Tetragonal CdZnSi2Sb4 from first principles

This crystal was built from CdZnSi2P4 (I-4) by replacing P by Sb.

We optimised the atoms and lattice with plane-wave HSE06 in our DFT code, keeping the symmetry. For comparison we relaxed it with r2SCAN (our DFT code) and the machine-learned potential SevenNet-l3i5.

Computing times, on virtual CPUs of a shared AMD EPYC server
Method | k-points | One run
HSE06 (our DFT code) | 6×6×6 | 94 s on 8 CPUs
HSE06 (VASP) | 3×3×3 | not given
r2SCAN (our DFT code) | 6×6×6 | 1.8 min on 1 CPU
r2SCAN+SOC (our DFT code) | 6×6×6 | 1.8 min on 2 CPUs
SCAN+rVV10 (VASP) | 6×6×6 | not given
DD-RSH-CAM (VASP) | 4×4×4 | not given
SevenNet-l3i5 | n/a | under 1 s on 1 CPU
One run is the wall time to compute the 8-atom cell from scratch, at fixed geometry with those k-points, plus any analysis of its bands, orbitals and charges, which differs between methods. One run of DD-RSH-CAM (VASP) leaves out the run for its permittivity. Semilocal runs correct the energies, forces and stresses of HSE06 (VASP) for a coarse k-mesh, and a single run's time leaves them out.

Spin-orbit coupling is left out of the properties listed below, though the crystal holds Sb.

Band gap (eV): HSE06 gives 0.99, r2SCAN gives 0.66
Formation energy (eV/atom): HSE06 gives −0.014, r2SCAN gives 0.001, SevenNet-l3i5 gives 0.043
Volume per atom (Å³): HSE06 gives 28.91, r2SCAN gives 28.89, SevenNet-l3i5 gives 29.60
Bulk modulus (GPa): SevenNet-l3i5 gives 40
Harmonic-mean hole mass (m_e): r2SCAN gives 0.11
Shear modulus (GPa): SevenNet-l3i5 gives 15

In HSE06 the gap is direct; the valence edge is mainly Sb p; the conduction edge is mainly Sb s and Si s. AM05 in the program VASP disagrees on the band gap, giving 0.31 eV. PBEsol in our DFT code disagrees on the band gap, giving 0.33 eV.

At 0 K, PBEsol in our DFT code finds no imaginary vibration at the zone centre.

The crystal is tetragonal (I-4). Its primitive cell in extended XYZ format, in Å:
8
Lattice="-3.1029 3.1029 6.0049 3.1029 -3.1029 6.0049 3.1029 3.1029 -6.0049" pbc="T T T"
Si 0 0 6.005
Si 0 3.103 3.002
Sb 1.495 -1.432 7.553
Sb 1.671 1.608 -1.549
Sb 1.608 4.535 1.549
Sb 1.432 1.495 4.456
Zn 3.103 0 3.002
Cd 0 0 0

Zn has 4 Sb at 2.67 Å; Cd has 4 Sb at 2.79 Å; Si has 4 Sb at 2.59 to 2.60 Å.